Relaxed structures: C

Films of C with (0001) faces were cut to different thicknesses. Hydrogen caps every broken bond. The in-plane lattice was held at the bulk's, and all atoms relaxed.

The (0001) surface of C (P63/mmc), 14.6 Å film, hydrogen-capped, relaxed in PBEsol (ABINIT):
16
Lattice="2.5023 0 0 -1.2511 2.1671 0 0 0 28.2355" pbc="T T F"
H 0 1.445 6.518
C 0 1.445 7.63
C 1.251 0.722 8.121
C 1.251 0.722 9.691
C 0 1.445 10.213
C 0 1.445 11.773
C 1.251 0.722 12.296
C 1.251 0.722 13.856
C 0 1.445 14.379
C 0 1.445 15.939
C 1.251 0.722 16.462
C 1.251 0.722 18.023
C 0 1.445 18.545
C 0 1.445 20.114
C 1.251 0.722 20.605
H 1.251 0.722 21.718

The (0001) surface of C (P63/mmc), 18.7 Å film, hydrogen-capped, relaxed in PBEsol (ABINIT):
20
Lattice="2.5023 0 0 -1.2511 2.1671 0 0 0 32.3932" pbc="T T F"
H 0 1.445 6.514
C 0 1.445 7.626
C 1.251 0.722 8.117
C 1.251 0.722 9.687
C 0 1.445 10.209
C 0 1.445 11.769
C 1.251 0.722 12.292
C 1.251 0.722 13.852
C 0 1.445 14.375
C 0 1.445 15.935
C 1.251 0.722 16.458
C 1.251 0.722 18.018
C 0 1.445 18.541
C 0 1.445 20.101
C 1.251 0.722 20.624
C 1.251 0.722 22.184
C 0 1.445 22.706
C 0 1.445 24.276
C 1.251 0.722 24.767
H 1.251 0.722 25.879
